Relaxed structures: W2MoCrN4

The Cr and Mo atoms of W2MoCrN4 were arranged in different patterns on the sites that they share. All patterns used one cell of 24 atoms with 6 of these sites, and the atoms and the lattice relaxed.

W2MoCrN4 (P-6m2), relaxed in PBEsol:
{"group": "P-6m2", "cell": {"a": 2.793, "c": 11.168}, "sites": [["Cr", "1b", 0, 0, 0.5], ["Mo", "1a", 0, 0, 0], ["N", "2h", "1/3", "2/3", 0.387], ["N", "2i", "2/3", "1/3", 0.1252], ["W", "2g", 0, 0, 0.258]]}

W2MoCrN4 (P-6), spin-polarized, relaxed in PBEsol:
{"group": "P-6", "cell": {"a": 4.832, "c": 11.189}, "sites": [["Cr", "1a", 0, 0, 0], ["Cr", "1b", 0, 0, 0.5], ["Cr", "1d", "1/3", "2/3", 0.5], ["Mo", "1c", "1/3", "2/3", 0], ["Mo", "1e", "2/3", "1/3", 0], ["Mo", "1f", "2/3", "1/3", 0.5], ["N", "6l", 0.0065, 0.6723, 0.3831], ["N", "6l", 0.328, 0.0007, 0.1209], ["W", "2g", 0, 0, 0.252], ["W", "2h", "1/3", "2/3", 0.2545], ["W", "2i", "2/3", "1/3", 0.2514]]}
